Cubic K2TlBiCl6 from first principles

This crystal was derived from Cs2TlBiCl6 (Fm-3m) by replacing Cs by K.

Method
VASP relaxed the cell in PBEsol, with PBE PAW potentials (Cl, K_sv, Tl_d, Bi_d), a 520 eV cutoff, Gaussian smearing of 0.02 eV. That geometry also served for the hybrid HSE06@PBE (GPAW) and SCAN (VASP). A copy was also relaxed with the machine-learned potential PET-OMAD-S.

Computing times, on virtual CPUs of a shared server
Method | k-points | One run
PBEsol (VASP) | 4×4×4 | not given
SCAN (VASP) | 4×4×4 | not given
HSE06@PBE (GPAW) | 2×2×2 | 91 s on 2 CPUs
PET-OMAD-S | n/a | under 1 s on 1 CPU
One run is the wall time to compute the 10-atom cell from scratch, at fixed geometry with those k-points, plus any analysis of its bands, orbitals and charges, which differs between methods.

A machine-learned potential finds that this structure, once disturbed, distorts and gains at least 76 meV per atom. Spin-orbit coupling is left out of the properties listed below, though the crystal holds Bi and Tl.

Structure
The crystal is cubic, Fm-3m (No. 225), with a = 11.246 Å. Its sites are Cl 24e (0, 0, 0.2385); K 8c (1/4, 1/4, 1/4); Tl 4b (0, 0, 1/2); Bi 4a (0, 0, 0). Tl has 6 Cl at 2.94 Å; Bi has 6 Cl at 2.68 Å.

Stability
At 0 K, PBEsol finds it unstable, with imaginary vibration at the zone centre (down to 63i cm⁻¹).

Properties
Property | Method and value
Band gap (eV) | PBEsol gives 1.71, HSE06@PBE gives 2.35, SCAN gives 2.06
Formation energy (eV/atom) | PBEsol gives −1.350, PET-OMAD-S gives −1.350
Volume per atom (Å³) | PBEsol gives 35.56, PET-OMAD-S gives 35.64
Harmonic-mean electron mass (m_e) | PBEsol gives 0.266
Harmonic-mean hole mass (m_e) | PBEsol gives 0.17
Highest TO phonon at Γ (cm⁻¹) | PBEsol gives 269, PET-OMAD-S gives 263

In PBEsol the gap is direct; the valence edge is mainly Cl p and Tl s; the conduction edge is mainly Bi p and Tl p.